Relaxed structures: CoMnO3

In CoMnO3, every Co atom was replaced by Mg, Fe or Zn. Each began in the structure of CoMnO3, and the atoms and the lattice relaxed within its symmetry.

CoMnO3 (R-3), spin-polarized, relaxed in optPBE-vdW (VASP):
{"group": "R-3", "cell": {"a": 4.906, "c": 13.833}, "sites": [["Co", "6c", 0, 0, 0.1431], ["Mn", "6c", 0, 0, 0.3454], ["O", "18f", 0.0148, 0.698, 0.2547]]}

CoMnO3 (R-3), spin-polarized, relaxed in HSE06 (our DFT code):
{"group": "R-3", "cell": {"a": 4.914, "c": 13.765}, "sites": [["Co", "6c", 0, 0, 0.1393], ["Mn", "6c", 0, 0, 0.3416], ["O", "18f", 0.0162, 0.6429, 0.9237]]}

MgMnO3 (R-3), spin-polarized, not the ground state, relaxed in optPBE-vdW (VASP):
{"group": "R-3", "cell": {"a": 4.987, "c": 13.815}, "sites": [["Mg", "6c", 0, 0, 0.141], ["Mn", "6c", 0, 0, 0.3427], ["O", "18f", 0.0173, 0.3746, 0.922]]}

MgMnO3 (R-3), spin-polarized, not the ground state, relaxed in HSE06 (our DFT code):
{"group": "R-3", "cell": {"a": 4.92, "c": 13.707}, "sites": [["Mg", "6c", 0, 0, 0.1402], ["Mn", "6c", 0, 0, 0.3414], ["O", "18f", 0.0177, 0.3761, 0.9229]]}

FeMnO3 (R-3), spin-polarized, unstable to distortion according to a learned potential, relaxed in r2SCAN (our DFT code) (doubtful: two programs disagree under PBEsol):
{"group": "R-3", "cell": {"a": 4.979, "c": 13.73}, "sites": [["Fe", "6c", 0, 0, 0.1392], ["Mn", "6c", 0, 0, 0.346], ["O", "18f", 0.0114, 0.3123, 0.2529]]}

FeMnO3 (R-3), spin-polarized, unstable to distortion according to a learned potential, relaxed in PBEsol (our DFT code) (doubtful: two programs disagree under PBEsol):
{"group": "R-3", "cell": {"a": 4.859, "c": 13.737}, "sites": [["Fe", "6c", 0, 0, 0.1439], ["Mn", "6c", 0, 0, 0.3445], ["O", "18f", 0.0148, 0.3179, 0.2544]]}

FeMnO3 (R-3), spin-polarized, unstable to distortion according to a learned potential, relaxed in optPBE-vdW (VASP):
{"group": "R-3", "cell": {"a": 4.961, "c": 13.929}, "sites": [["Fe", "6c", 0, 0, 0.1411], ["Mn", "6c", 0, 0, 0.3449], ["O", "18f", 0.0155, 0.317, 0.2545]]}

FeMnO3 (R-3), spin-polarized, unstable to distortion according to a learned potential, relaxed in HSE06 (our DFT code):
{"group": "R-3", "cell": {"a": 5.032, "c": 13.678}, "sites": [["Fe", "6c", 0, 0, 0.1385], ["Mn", "6c", 0, 0, 0.3478], ["O", "18f", 0.0065, 0.6987, 0.2517]]}

ZnMnO3 (R-3), spin-polarized, relaxed in optPBE-vdW (VASP):
{"group": "R-3", "cell": {"a": 5.019, "c": 13.951}, "sites": [["Mn", "6c", 0, 0, 0.3413], ["O", "18f", 0.0141, 0.639, 0.9234], ["Zn", "6c", 0, 0, 0.1329]]}

ZnMnO3 (R-3), spin-polarized, relaxed in HSE06 (our DFT code):
{"group": "R-3", "cell": {"a": 4.943, "c": 13.823}, "sites": [["Mn", "6c", 0, 0, 0.34], ["O", "18f", 0.0147, 0.6389, 0.9241], ["Zn", "6c", 0, 0, 0.133]]}
